Relaxed structures: WMoS3Se

In WMoS3Se, one W atom in 6 (site 1 of 2) was replaced by Nb or Ta. All runs used one cell of 36 atoms, in which the atoms and the lattice relaxed.

WMoS3Se (P3m1), relaxed in PBE+D3(BJ) (VASP):
{"group": "P3m1", "cell": {"a": 3.182, "c": 24.503}, "sites": [["Mo", "1b", "1/3", "2/3", 0.3762], ["Mo", "1c", "2/3", "1/3", 0.6214], ["S", "1b", "1/3", "2/3", 0.1945], ["S", "1b", "1/3", "2/3", 0.558], ["S", "1b", "1/3", "2/3", 0.6848], ["S", "1c", "2/3", "1/3", 0.3128], ["S", "1c", "2/3", "1/3", 0.4396], ["S", "1c", "2/3", "1/3", 0.9396], ["Se", "1b", "1/3", "2/3", 0.0604], ["Se", "1c", "2/3", "1/3", 0.8054], ["W", "1b", "1/3", "2/3", 0.8762], ["W", "1c", "2/3", "1/3", 0.1312]]}

Nb substituting for W (site 1 of 2) in WMoS3Se (P3m1), 1 in 6, relaxed in PBE+D3(BJ) (VASP) (doubtful):
{"group": "P31m", "cell": {"a": 5.536, "c": 24.417}, "sites": [["Mo", "1a", 0, 0, 0.3789], ["Mo", "2b", "1/3", "2/3", 0.3789], ["Mo", "3c", 0, 0.3333, 0.625], ["Nb", "1a", 0, 0, 0.8676], ["S", "1a", 0, 0, 0.0598], ["S", "1a", 0, 0, 0.5616], ["S", "1a", 0, 0, 0.6884], ["S", "2b", "1/3", "2/3", 0.0599], ["S", "2b", "1/3", "2/3", 0.5616], ["S", "2b", "1/3", "2/3", 0.6884], ["S", "3c", 0, 0.3333, 0.3154], ["S", "3c", 0, "1/3", 0.4424], ["S", "3c", 0, 0.3397, 0.8043], ["Se", "1a", 0, 0, 0.1941], ["Se", "2b", "1/3", "2/3", 0.1941], ["Se", "3c", 0, 0.3374, 0.9391], ["W", "2b", "1/3", "2/3", 0.8677], ["W", "3c", 0, 0.3333, 0.1232]]}

Ta substituting for W (site 1 of 2) in WMoS3Se (P3m1), 1 in 6, spin-polarized, relaxed in PBE+D3(BJ) (VASP):
{"group": "P31m", "cell": {"a": 5.536, "c": 24.411}, "sites": [["Mo", "1a", 0, 0, 0.6211], ["Mo", "2b", "1/3", "2/3", 0.6211], ["Mo", "3c", 0, 0.6667, 0.3752], ["S", "1a", 0, 0, 0.3118], ["S", "1a", 0, 0, 0.4386], ["S", "1a", 0, 0, 0.94], ["S", "2b", "1/3", "2/3", 0.3118], ["S", "2b", "1/3", "2/3", 0.4386], ["S", "2b", "1/3", "2/3", 0.94], ["S", "3c", 0, 0.661, 0.1957], ["S", "3c", 0, 0.6667, 0.5576], ["S", "3c", 0, 0.6667, 0.6846], ["Se", "1a", 0, 0, 0.8058], ["Se", "2b", "1/3", "2/3", 0.8058], ["Se", "3c", 0, 0.6627, 0.0608], ["Ta", "1a", 0, 0, 0.1324], ["W", "2b", "1/3", "2/3", 0.1321], ["W", "3c", 0, 0.6667, 0.8766]]}
